Hexagonal ScTaP2Cl2 from first principles

The starting structure is that of MoS2 (P6_3/mmc), with Mo replaced by equal parts of Sc and Ta and S replaced by equal parts of P and Cl in one ordered arrangement.

The geometry is from r2SCAN+D3(BJ) (VASP, 450 eV cutoff) under symmetry constraints. Values from LDA (GPAW) follow a separate relaxation.

Computing times, on virtual CPUs of a shared Intel Xeon server
Method | k-points | One run
r2SCAN+D3(BJ) (VASP) | 13×13×3 | not given
r2SCAN+D3(BJ) (GPAW) | 13×13×3 | 6.5 min on 2 CPUs
LDA (GPAW) | 13×13×3 | 3 min on 2 CPUs
SCAN (GPAW) | 13×13×3 | 6.6 min on 2 CPUs
One run is the wall time to compute the 6-atom cell from scratch, at fixed geometry with those k-points, plus any analysis of its bands, orbitals and charges, which differs between methods.

A machine-learned potential finds that this structure, once disturbed, distorts and gains at least 258 meV per atom. The formation energy's elemental references include orthorhombic P. The density of states is a broadened average over interpolated bands, and can be 20% or more from the value at the Fermi level itself.

The crystal is hexagonal (P-6m2). Its primitive cell in extended XYZ format, in Å:
6
Lattice="3.1259 0 0 -1.5629 2.7071 0 0 0 13.6495" pbc="T T T"
P 1.563 0.902 4.856
P 1.563 0.902 8.794
Cl 0 1.805 1.777
Cl 0 1.805 11.873
Sc 0 1.805 6.825
Ta 1.563 0.902 0

Formation energy (eV/atom): r2SCAN+D3(BJ) gives −0.515, LDA gives −0.613
Volume per atom (Å³): r2SCAN+D3(BJ) gives 19.25, LDA gives 17.93
Density of states at E_F (states/eV per atom): r2SCAN+D3(BJ) gives 0.55, LDA gives 0.58

It has no band gap in r2SCAN+D3(BJ), and the states at the Fermi level are mainly Ta d, Sc d and P p.